Relaxed structures: CaBi2O4

Films of CaBi2O4 with (001) faces were cut to different thicknesses. Each has the bulk's composition, and bare surfaces. Indices refer to the conventional cell of the ordered crystal (C2/m). The in-plane lattice was held at the bulk's, and all atoms relaxed.

CaBi2O4 (C2/m), relaxed in HSE06:
{"group": "C2/m", "cell": {"a": 11.321, "b": 3.51, "c": 6.678, "beta": 112.5}, "sites": [["Bi", "4i", 0.217, 0, 0.7327], ["Ca", "2a", 0, 0, 0], ["O", "4i", 0.1322, 0.5, 0.9584], ["O", "4i", 0.1824, 0, 0.322]]}

The (001) surface of CaBi2O4 (C2/m), 6.1 Å film, relaxed in HSE06:
7
Lattice="5.9268 0.0124 0 -1.0453 3.3489 0 0 0 16.9511" pbc="T T F"
O 1.319 2.249 6.511
Bi 0.666 0.208 6.847
O 4.587 1.432 8.194
Ca 2.506 2.62 8.476
O 1.47 0.459 8.757
Bi 5.391 1.683 10.104
O 3.693 2.99 10.44

The (001) surface of CaBi2O4 (C2/m), 6.1 Å film, relaxed in PBEsol:
7
Lattice="5.8735 0 0 -1.0429 3.3412 0 0 0 16.9511" pbc="T T F"
O 1.321 2.246 6.516
Bi 0.632 0.197 6.853
O 4.542 1.418 8.159
Ca 2.478 2.607 8.476
O 1.457 0.455 8.793
Bi -0.506 1.675 10.098
O 3.635 2.968 10.435

The (001) surface of CaBi2O4 (C2/m), 6.1 Å film, relaxed in r2SCAN:
7
Lattice="5.8886 -0.0046 0 -1.0482 3.3581 0 0 0 16.9511" pbc="T T F"
O 1.313 2.252 6.509
Bi 0.643 0.201 6.838
O 4.555 1.422 8.186
Ca 2.482 2.617 8.476
O 1.458 0.455 8.765
Bi -0.518 1.681 10.113
O 3.652 2.983 10.443

The (001) surface of CaBi2O4 (C2/m), 6.1 Å film, relaxed in r2SCAN+rVV10:
7
Lattice="5.8338 -0.0161 0 -1.045 3.3479 0 0 0 16.9511" pbc="T T F"
O 1.3 2.243 6.509
Bi 0.623 0.194 6.836
O 4.516 1.41 8.184
Ca 2.454 2.603 8.476
O 1.437 0.449 8.767
Bi -0.503 1.68 10.115
O 3.608 2.963 10.443

The (001) surface of CaBi2O4 (C2/m), 12.2 Å film, relaxed in HSE06:
14
Lattice="5.9268 0.0124 0 -1.0453 3.3489 0 0 0 23.0544" pbc="T T F"
O 1.376 2.267 6.479
Bi 0.727 0.227 6.838
O 4.648 1.451 8.194
Ca 2.591 2.646 8.411
O 1.559 0.487 8.733
Bi -0.43 1.703 10.117
O 3.747 3.007 10.429
O 4.816 1.503 12.626
Bi 3.067 2.795 12.938
O 2.122 0.663 14.321
Ca 0.045 1.852 14.644
O 3.916 3.06 14.86
Bi 2.955 0.922 16.217
O 1.261 2.231 16.575

The (001) surface of CaBi2O4 (C2/m), 12.2 Å film, relaxed in PBEsol:
14
Lattice="5.8735 0 0 -1.0429 3.3412 0 0 0 23.0544" pbc="T T F"
O 1.347 2.254 6.518
Bi 0.661 0.206 6.88
O 4.575 1.428 8.191
Ca 2.534 2.624 8.439
O 1.518 0.474 8.805
Bi -0.418 1.703 10.147
O 3.661 2.976 10.45
O 4.816 1.503 12.604
Bi 3.022 2.777 12.908
O 2.129 0.664 14.25
Ca 0.069 1.855 14.615
O 3.902 3.051 14.863
Bi 2.986 0.932 16.175
O 1.257 2.226 16.537

The (001) surface of CaBi2O4 (C2/m), 12.2 Å film, relaxed in r2SCAN:
14
Lattice="5.8886 -0.0046 0 -1.0482 3.3581 0 0 0 23.0544" pbc="T T F"
O 1.387 2.275 6.495
Bi 0.721 0.225 6.85
O 4.637 1.447 8.207
Ca 2.585 2.65 8.427
O 1.566 0.489 8.762
Bi -0.392 1.72 10.149
O 3.726 3.006 10.445
O 4.77 1.489 12.609
Bi 2.999 2.779 12.906
O 2.089 0.652 14.293
Ca 0.022 1.849 14.627
O 3.859 3.047 14.848
Bi 2.934 0.916 16.204
O 1.22 2.223 16.559

The (001) surface of CaBi2O4 (C2/m), 12.2 Å film, relaxed in r2SCAN+rVV10:
14
Lattice="5.8338 -0.0161 0 -1.045 3.3479 0 0 0 23.0544" pbc="T T F"
O 1.4 2.274 6.528
Bi 0.726 0.227 6.884
O 4.629 1.445 8.237
Ca 2.583 2.643 8.456
O 1.574 0.491 8.799
Bi -0.349 1.728 10.186
O 3.708 2.995 10.464
O 4.699 1.467 12.59
Bi 2.922 2.749 12.869
O 2.044 0.638 14.255
Ca -0.009 1.834 14.599
O 3.778 3.016 14.817
Bi 2.893 0.903 16.171
O 1.174 2.203 16.527

The (001) surface of CaBi2O4 (C2/m), 18.3 Å film, relaxed in HSE06:
21
Lattice="5.9268 0.0124 0 -1.0453 3.3489 0 0 0 29.1577" pbc="T T F"
O 1.426 2.283 6.46
Bi 0.777 0.243 6.817
O 4.697 1.466 8.172
Ca 2.641 2.662 8.392
O 1.609 0.502 8.713
Bi -0.381 1.719 10.094
O 3.798 3.023 10.409
O 4.874 1.522 12.6
Bi 3.129 2.814 12.93
O 2.186 0.682 14.318
Ca 0.131 1.878 14.579
O 4.002 3.087 14.839
Bi 3.059 0.955 16.228
O 1.314 2.248 16.558
O 2.39 0.746 18.749
Bi 0.642 2.038 19.064
O 4.58 3.267 20.444
Ca 3.547 1.107 20.766
O 1.491 2.303 20.986
Bi 0.529 0.165 22.341
O 4.762 1.486 22.697

The (001) surface of CaBi2O4 (C2/m), 18.3 Å film, relaxed in PBEsol:
21
Lattice="5.8735 0 0 -1.0429 3.3412 0 0 0 29.1577" pbc="T T F"
O 1.298 2.239 6.512
Bi 0.612 0.191 6.87
O 4.523 1.412 8.182
Ca 2.487 2.61 8.437
O 1.469 0.458 8.795
Bi -0.46 1.69 10.133
O 3.618 2.963 10.45
O 4.837 1.51 12.607
Bi 3.044 2.784 12.937
O 2.162 0.675 14.282
Ca 0.126 1.873 14.579
O 3.962 3.07 14.876
Bi 3.08 0.961 16.221
O 1.287 2.235 16.551
O 2.506 0.782 18.707
Bi 0.711 2.055 19.025
O 4.656 3.287 20.363
Ca 3.637 1.135 20.721
O 1.602 2.333 20.976
Bi 0.682 0.213 22.288
O 4.826 1.506 22.645

The (001) surface of CaBi2O4 (C2/m), 18.3 Å film, relaxed in r2SCAN:
21
Lattice="5.8886 -0.0046 0 -1.0482 3.3581 0 0 0 29.1577" pbc="T T F"
O 1.435 2.291 6.473
Bi 0.769 0.24 6.826
O 4.682 1.461 8.183
Ca 2.632 2.664 8.408
O 1.612 0.503 8.738
Bi -0.345 1.735 10.124
O 3.773 3.02 10.429
O 4.846 1.512 12.597
Bi 3.078 2.803 12.917
O 2.173 0.678 14.313
Ca 0.124 1.881 14.579
O 3.965 3.08 14.845
Bi 3.059 0.955 16.24
O 1.292 2.246 16.561
O 2.365 0.738 18.729
Bi 0.594 2.028 19.034
O 4.525 3.255 20.42
Ca 3.505 1.094 20.75
O 1.456 2.297 20.974
Bi 0.528 0.165 22.332
O 4.702 1.468 22.685

The (001) surface of CaBi2O4 (C2/m), 18.3 Å film, relaxed in r2SCAN+rVV10:
21
Lattice="5.8338 -0.0161 0 -1.045 3.3479 0 0 0 29.1577" pbc="T T F"
O 1.47 2.296 6.548
Bi 0.797 0.249 6.901
O 4.697 1.466 8.255
Ca 2.653 2.665 8.478
O 1.643 0.513 8.817
Bi -0.277 1.751 10.201
O 3.78 3.017 10.488
O 4.798 1.498 12.613
Bi 3.024 2.781 12.917
O 2.16 0.674 14.307
Ca 0.12 1.874 14.579
O 3.913 3.058 14.851
Bi 3.049 0.952 16.241
O 1.275 2.235 16.545
O 2.293 0.716 18.67
Bi 0.516 1.998 18.956
O 4.43 3.22 20.341
Ca 3.42 1.067 20.679
O 1.376 2.266 20.903
Bi 0.488 0.152 22.257
O 4.602 1.437 22.61
